Computed properties of SrMnZn3 (Pm-3m)

SrMnZn3 was modelled from SrMnGa3 (Pm-3m) by replacing Ga by Zn.

How was it computed?
Structure relaxed by r2SCAN in a DFT program. Relaxed separately: the hybrid HSE06 and PBEsol.

Computing times, on virtual CPUs of a shared AMD EPYC server
Method | k-points | One run
r2SCAN | 7×7×7 | 81 s on 1 CPU
PBEsol | 7×7×7 | 39 s on 1 CPU
r2SCAN (second run) | 7×7×7 | 48 s on 1 CPU
HSE06 | 7×7×7 | 1.9 min on 16 CPUs
One run is the wall time to compute the 10-atom cell from scratch, at fixed geometry with those k-points, plus any analysis of its bands, orbitals and charges, which differs between methods.

A machine-learned potential finds that this structure, once disturbed, distorts and gains at least 104 meV per atom. r2SCAN tends to overstate a metal's moments. The formation energy's elemental references include antiferromagnetic fcc Mn. HSE06 tends to make a metal's bands too wide and its moments too large, so a GGA is often nearer to measurement. The density of states is a broadened average over interpolated bands, and can be 20% or more from the value at the Fermi level itself. Bulk SrMnZn3 was computed with one antiparallel order, which can lower its symmetry. At its relaxed geometry under PBEsol, the parallel order ends about 45 meV per magnetic atom lower, so the moment, gap and stability given are not the ground state's. That test may not hold for r2SCAN, which finds much larger moments.

Where are the atoms?
data_SrMnZn3
_symmetry_space_group_name_H-M 'Pm-3m'
_symmetry_Int_Tables_number 221
_cell_length_a 4.847
_cell_length_b 4.847
_cell_length_c 4.847
_cell_angle_alpha 90
_cell_angle_beta 90
_cell_angle_gamma 90
loop_
_atom_site_label
_atom_site_fract_x
_atom_site_fract_y
_atom_site_fract_z
Mn1 0.5 0.5 0.5
Zn1 0 0.5 0.5
Sr1 0 0 0

What does the calculation predict?
Method | Formation energy (eV/atom) | Volume per atom (Å³) | Bulk modulus (GPa) | Density of states within 0.4 eV of E_F (states/eV per atom)
r2SCAN | 0.090 | 22.78 | 42 | 0.76
HSE06 | 0.155 | 24.82 | n/a | 0.60
PBEsol | 0.194 | 21.16 | 45 | 0.92

It has no band gap in r2SCAN, and the states at the Fermi level are mainly Zn p and Mn d. It has none in HSE06 either. PBEsol+DMFT in the program w2dynamics has no result, as it moved more charge than its fixed density allows.

What is known of its stability?
At 0 K, PBEsol finds it unstable in this magnetic order. In r2SCAN it is unstable against its elements.